BaAgPbGa2 (Imm2)

BaAgPbGa2 was modelled from BaAgInGa2 (Imm2) by replacing In by Pb.

Structure relaxed by r2SCAN in the program VASP. Relaxed separately: PBEsol (VASP) and the machine-learned potential SevenNet-l3i5.

Computing times, on virtual CPUs of a shared AMD EPYC server
Method | k-points | One run
r2SCAN (VASP) | 9×9×9 | not given
r2SCAN (GPAW) | 9×9×9 | 7.5 min on 8 CPUs
PBEsol (VASP) | 9×9×9 | not given
rMS-RPBEl (VASP) | 9×9×9 | not given
SCAN (VASP) | 9×9×9 | not given
SevenNet-l3i5 | n/a | under 1 s on 1 CPU
One run is the wall time to compute the 5-atom cell from scratch, at fixed geometry with those k-points, plus any analysis of its bands, orbitals and charges, which differs between methods.

The density of states is a broadened average over interpolated bands, and can be 20% or more from the value at the Fermi level itself.

Formation energy (eV/atom): r2SCAN gives −0.383, PBEsol gives −0.357, SevenNet-l3i5 gives −0.369
Volume per atom (Å³): r2SCAN gives 25.88, PBEsol gives 24.99, SevenNet-l3i5 gives 26.60
Bulk modulus (GPa): SevenNet-l3i5 gives 44
Density of states at E_F (states/eV per atom): r2SCAN gives 0.41, PBEsol gives 0.42

It has no band gap in r2SCAN.

At 0 K, SevenNet-l3i5 finds no imaginary vibration in a supercell of 40 atoms.

The crystal is orthorhombic, Imm2 (No. 44), with a = 4.631 Å, b = 4.800 Å, c = 11.642 Å. Its sites are Ga 2a (0, 0, 0.3928), 2b (0, 1/2, 0.2544); Ag 2a (0, 0, 0.6163); Pb 2b (1/2, 0, 0.2511); Ba 2a (0, 0, 0.0020).